Co2InAlO5 (P63/mmc)

The starting structure is that of Zn2InGaO5 (P63/mmc), with Zn replaced by Co, and Ga replaced by Al.

Method
VASP relaxed the atoms and the lattice in PBE+U, with PBE PAW potentials (O, Al, Co, In_d), a 520 eV cutoff, Gaussian smearing of 0.05 eV, U = 3.32 eV on Co d and 8×8×1 k-points along the computed cell's own vectors. r2SCAN was run once at that geometry, with no U, from the same starting spins. The spins are collinear and spin–orbit coupling is left out, so no moment has an orbital part. An atom's moment is the part within a sphere round it, so the atoms' moments needn't add up to the cell's. In a test, such moments on V to Ni lay typically 0.2 to 0.4 μB from measured ordered moments. In a test, a search of spin orders like the one below ended with antiparallel spins for three in four known antiferromagnets, and with parallel ones for seven in eight ferromagnets.

Computing times, on virtual CPUs of a shared server
Method | k-points | Work | Runs | Total CPU time
PBE+U (VASP) | 8×8×1 | 1 cell of 18 atoms, relaxed | 6 | 53 min
r2SCAN (VASP) | 8×8×1 | 1 cell of 18 atoms, fixed geometry | 1 | 26 min
A total includes any relaxation, mostly from another method's geometry, and further runs for band edges, spin states, other properties or references, whose cells and meshes can differ.

The PBE+U formation energy is against the pure elements, each relaxed by the same method but with no U on Co. It includes the fitted corrections of Wang et al. (2021) that the Materials Project uses: −0.687 eV for each O and −1.638 eV for each Co. In a test on known compounds, such values lay typically 0.05 eV per atom from measured enthalpies, and over 0.18 in one case of ten. It doesn't show whether the crystal is stable against other compounds.

Structure
The crystal is hexagonal (P63/mmc). Its 18-atom cell in extended XYZ format, in Å:
18
Lattice="3.3199 0 0 -1.66 2.8751 0 0 0 22.2329" pbc="T T T"
O 0 1.917 12.226
O 0 0 14.813
O 0 1.917 16.675
O 0 0 18.536
O 0 1.917 21.123
O 1.66 0.958 1.109
O 0 0 3.697
O 1.66 0.958 5.558
O 0 0 7.42
O 1.66 0.958 10.007
Al 0 0 16.675
Al 0 0 5.558
Co 0 1.917 14.21
Co 0 1.917 19.139
Co 1.66 0.958 3.094
Co 1.66 0.958 8.023
In 0 0 11.116
In 0 0 0

Spin moments in μB, in the same order of atoms:
PBE+U: 0.03 0.12 0.00 −0.12 −0.03 0.03 0.12 0.00 −0.12 −0.03 0.00 0.00 2.70 −2.70 2.70 −2.70 0.00 0.00
r2SCAN: 0.04 0.16 0.00 −0.16 −0.04 0.04 0.16 0.00 −0.16 −0.04 0.00 0.00 2.65 −2.65 2.65 −2.65 0.00 0.00

Results
Property | Method and value
Net spin moment of the 18-atom cell | PBE+U gives 0.00 μB, r2SCAN gives 0.00 μB
Formation energy | PBE+U gives −2.078 eV/atom
Volume | PBE+U gives 11.79 Å³ per atom

In PBE+U the state given has antiparallel spins that cancel, and a gap at the computed k-points. Its spins started with sizes of 4 μB on Co. The crystal was first relaxed from a start with parallel spins, and two other patterns of signs were then tried at that geometry. The lower lay 7 meV per atom of Co below the first state, so it was relaxed in its turn and is the one given. The first had parallel spins, with a net moment of 12.00 μB for this cell. So small a difference leaves the true order open. The relaxation kept the symmetry of the atoms and their starting spins. Any distortions of under 0.02 Å were then averaged out.